Crystal record: MoVC2 (P63/mmc)

The starting structure is that of MoN (P6_3/mmc), with half of the Mo replaced by V and N replaced by C in one ordered arrangement.

Method
Structure relaxed by r2SCAN in our DFT code. Relaxed separately: PBEsol (our DFT code).

Computing times, on virtual CPUs of a shared AMD EPYC server
Method | k-points | One run
r2SCAN (our DFT code) | 15×15×4 | 37 s on 1 CPU
PBEsol (our DFT code) | 15×15×4 | 24 s on 1 CPU
SCAN (VASP) | 15×15×4 | not given
HSE06 (our DFT code) | 12×12×3 | 30 s on 4 CPUs
RPA@r2SCAN (VASP) | n/a | not given
PBEsol+DMFT (w2dynamics) | 20×20×6 | not given
One run is the wall time to compute the 8-atom cell from scratch, at fixed geometry with those k-points, plus any analysis of its bands, orbitals and charges, which differs between methods. The RPA's time for a cell covers about twenty starts of its program, on the primitive cell and several k-meshes, which count as one run. DMFT's k-points and times are for primitive cells, which can have fewer atoms, and one run covers its bands and all the iterations of its loop.

The formation energy's elemental references include diamond-cubic C. The resistivity is only the part that phonons cause in a perfect, ordered crystal, by the Boltzmann equation with harmonic phonons and no thermal expansion. In tests, half of 74 compounds measured 1.1 to 2 times r2SCAN's value, or 1.2 to 2.1 times PBEsol's, in part from their defects. A quarter measured more, carbides often several times as much, and a few about a third less than was computed. With a mean free path under about 3 nm a real metal's resistivity begins to saturate. That is left out, and may be why PBEsol puts titanium's and vanadium's about 25% high. Vanadium's is 60% high in r2SCAN, which makes its coupling too strong. The mean over directions is the inverse of the mean conductivity, and is near a polycrystal's value.

Properties
Property | r2SCAN | PBEsol
Formation energy (eV/atom) | −0.256 | −0.232
Volume per atom (Å³) | 9.84 | 9.65
Resistivity from phonons at 300 K (mean over directions), in μΩ cm | 52.3 | 40.9
Bulk modulus (GPa) | n/a | 338

It has no band gap in r2SCAN, and the states at the Fermi level are mainly V d and Mo d. It has none in HSE06 either. Dynamical mean-field theory (PBEsol+DMFT in w2dynamics; U = 3.2 eV and J = 0.53 eV on Mo d; U = 4.9 eV and J = 0.64 eV on V d) describes the paramagnet at 600 K. Such results depend on U and J. The paramagnet is a Fermi liquid. It has a mass enhancement of 1.4 and no large unscreened d moment.

Stability
At 0 K, r2SCAN finds no imaginary vibration in a supercell of 400 atoms. The RPA's numerical error is about 5 meV per atom in a crystal with a clear gap and 15 in one without, or at times three times that, so it doesn't resolve smaller differences. In RPA@r2SCAN (VASP), at the r2SCAN geometry, this crystal's formation energy from the elements is −0.193 eV/atom.

Structure
The crystal is hexagonal (P63/mmc). Its primitive cell in extended XYZ format, in Å:
8
Lattice="2.8955 0 0 -1.4477 2.5076 0 0 0 10.8409" pbc="T T T"
C 0 1.672 4.111
C 1.448 0.836 6.73
C 1.448 0.836 9.532
C 0 1.672 1.309
V 0 0 5.42
V 0 0 0
Mo 0 0 2.71
Mo 0 0 8.131